Relaxed structures: AuAlC2N4

Films of AuAlC2N4 with (010) faces were cut to different thicknesses. Each has the bulk's composition, and bare surfaces. Indices refer to the conventional cell of the ordered crystal (C2/m). The in-plane lattice was held at the bulk's, and all atoms relaxed.

The (010) surface of AuAlC2N4 (C2/m), 4.8 Å film, relaxed in PBE (VASP):
24
Lattice="6.3724 0.0005 0 -0.6927 9.7424 0 0 0 16.1673" pbc="T T F"
N 3.762 1.598 6.022
N 1.918 8.145 6.022
C 3.984 2.769 6.316
C 1.695 6.974 6.316
N 4.14 3.963 6.642
Au -0.346 4.871 6.554
N 1.54 5.78 6.642
Al 3.186 0 6.67
Au 0 0 8.084
N 1.946 0.68 8.084
C 1.863 1.998 8.084
N 1.83 3.173 8.084
Al 2.84 4.871 8.084
N 3.849 6.57 8.084
C 3.817 7.745 8.084
N 3.734 9.063 8.084
Al 3.186 0 9.497
N 4.14 3.963 9.525
N 1.54 5.78 9.525
Au -0.346 4.871 9.613
C 3.984 2.769 9.852
C 1.695 6.974 9.852
N 3.762 1.598 10.145
N 1.918 8.145 10.145

The (010) surface of AuAlC2N4 (C2/m), 6.3 Å film, relaxed in PBE (VASP):
32
Lattice="6.3724 0.0005 0 -0.6927 9.7424 0 0 0 17.751" pbc="T T F"
N 3.926 1.47 5.424
Au -0.346 4.871 5.425
N 1.754 8.273 5.424
C 4.096 2.661 5.458
N 4.203 3.925 5.513
N 1.477 5.818 5.513
C 1.584 7.082 5.458
Al 3.186 0 6.317
Al 2.84 4.871 6.456
Au 0 0 7.347
N 1.821 0.947 7.256
C 1.929 2.21 7.31
N 2.099 3.401 7.348
N 3.581 6.342 7.348
C 3.751 7.533 7.31
N 3.859 8.796 7.256
N 3.927 1.471 10.403
C 4.097 2.662 10.441
Au -0.346 4.871 10.404
C 1.583 7.081 10.441
N 1.753 8.272 10.403
N 4.205 3.925 10.495
N 1.474 5.818 10.495
Al 3.186 0 11.295
Al 2.84 4.871 11.434
N 1.823 0.946 12.238
N 3.857 8.796 12.238
Au 0 0 12.326
C 1.93 2.211 12.293
N 2.1 3.401 12.327
N 3.58 6.341 12.327
C 3.749 7.532 12.293

The (010) surface of AuAlC2N4 (C2/m), 7.9 Å film, relaxed in PBE (VASP):
40
Lattice="6.3724 0.0005 0 -0.6927 9.7424 0 0 0 19.3346" pbc="T T F"
N 3.782 1.58 6.021
N 1.898 8.163 6.021
C 4.004 2.74 6.33
C 1.675 7.003 6.33
Au -0.346 4.871 6.595
Al 3.186 0 6.742
N 4.16 3.937 6.669
N 1.519 5.806 6.669
Al 2.84 4.871 7.936
C 1.866 2.007 8.042
N 1.837 3.184 7.997
N 3.843 6.558 7.997
C 3.813 7.736 8.042
Au 0 0 8.103
N 1.952 0.701 8.096
N 3.728 9.042 8.096
Al 3.186 0 9.667
N 4.094 1.699 9.667
C 4.098 2.894 9.667
N 4.021 4.173 9.667
Au -0.346 4.871 9.667
N 1.659 5.57 9.667
C 1.582 6.849 9.667
N 1.586 8.044 9.667
Au 0 0 11.231
N 1.952 0.701 11.238
N 3.728 9.042 11.238
C 1.866 2.007 11.293
N 1.837 3.184 11.337
N 3.843 6.558 11.337
C 3.813 7.736 11.293
Al 2.84 4.871 11.398
Al 3.186 0 12.593
N 4.16 3.937 12.666
Au -0.346 4.871 12.74
N 1.519 5.806 12.666
C 4.004 2.74 13.005
C 1.675 7.003 13.005
N 3.782 1.58 13.314
N 1.898 8.163 13.314
